Relaxed structures: Co3Pd5

The amount of Ir in Co3Pd5 was varied, by putting it in place of one Co atom (site 2 of 2) in cells of 32 and 16 atoms. In each cell the atoms and the lattice relaxed.

Ir substituting for Co (site 2 of 2) in Co3Pd5 (P4/mmm), 8.33% Ir, spin-polarized, relaxed in PBEsol (VASP):
{"group": "I4mm", "cell": {"a": 5.338, "c": 29.819}, "sites": [["Co", "2a", 0, 0, 0.0628], ["Co", "2a", 0, 0, 0.5627], ["Co", "2a", 0, 0, 0.9384], ["Co", "4b", 0, 0.5, 0.0625], ["Co", "4b", 0, 0.5, 0.4384], ["Co", "8c", 0.2496, 0.2496, 0.2495], ["Ir", "2a", 0, 0, 0.4387], ["Pd", "2a", 0, 0, 0.1904], ["Pd", "2a", 0, 0, 0.3083], ["Pd", "2a", 0, 0, 0.6905], ["Pd", "2a", 0, 0, 0.8083], ["Pd", "4b", 0, 0.5, 0.1905], ["Pd", "4b", 0, 0.5, 0.3085], ["Pd", "8c", 0.2477, 0.2477, 0.8778], ["Pd", "8c", 0.2483, 0.2483, 0.0016], ["Pd", "8c", 0.2499, 0.2499, 0.6211]]}

Ir substituting for Co (site 2 of 2) in Co3Pd5 (P4/mmm), 8.33% Ir, spin-polarized, relaxed in r2SCAN (VASP):
{"group": "I4mm", "cell": {"a": 5.377, "c": 30.534}, "sites": [["Co", "2a", 0, 0, 0.0626], ["Co", "2a", 0, 0, 0.5629], ["Co", "2a", 0, 0, 0.9383], ["Co", "4b", 0, 0.5, 0.0622], ["Co", "4b", 0, 0.5, 0.4383], ["Co", "8c", 0.2498, 0.2498, 0.2495], ["Ir", "2a", 0, 0, 0.4392], ["Pd", "2a", 0, 0, 0.1903], ["Pd", "2a", 0, 0, 0.3086], ["Pd", "2a", 0, 0, 0.6902], ["Pd", "2a", 0, 0, 0.809], ["Pd", "4b", 0, 0.5, 0.1902], ["Pd", "4b", 0, 0.5, 0.3089], ["Pd", "8c", 0.2482, 0.2482, 0.8776], ["Pd", "8c", 0.2485, 0.2485, 0.0015], ["Pd", "8c", 0.2499, 0.2499, 0.1214]]}

Ir substituting for Co (site 2 of 2) in Co3Pd5 (P4/mmm), 16.7% Ir, spin-polarized, relaxed in PBEsol (VASP):
16
Lattice="-2.6736 2.6736 0 -2.6736 -2.6736 0 2.6736 0 14.9626" pbc="T T T"
Pd -1.337 -1.337 1.73
Pd -1.337 1.337 1.724
Pd -2.674 0 3.79
Pd 0 0 3.79
Ir -1.337 -1.337 5.649
Co -1.337 1.337 5.639
Pd -2.674 0 7.563
Pd 0 0 7.563
Co -1.337 -1.337 9.382
Co -1.337 1.337 9.374
Pd -2.674 0 11.116
Pd 0 0 11.116
Pd -1.337 -1.337 13.183
Pd -1.337 1.337 13.176
Co -2.674 0 14.935
Co 0 0 14.935

Ir substituting for Co (site 2 of 2) in Co3Pd5 (P4/mmm), 16.7% Ir, spin-polarized, relaxed in r2SCAN (VASP):
16
Lattice="-2.6959 2.6959 0 -2.6959 -2.6959 0 2.6959 0 15.2724" pbc="T T T"
Pd -1.348 -1.348 1.766
Pd -1.348 1.348 1.77
Pd -2.696 0 3.854
Pd 0 0 3.854
Co -1.348 1.348 5.742
Ir -1.348 -1.348 5.765
Pd -2.696 0 7.723
Pd 0 0 7.723
Co -1.348 -1.348 9.586
Co -1.348 1.348 9.559
Pd -2.696 0 11.358
Pd 0 0 11.358
Pd -1.348 1.348 13.446
Pd -1.348 -1.348 13.457
Co -2.696 0 15.246
Co 0 0 15.246
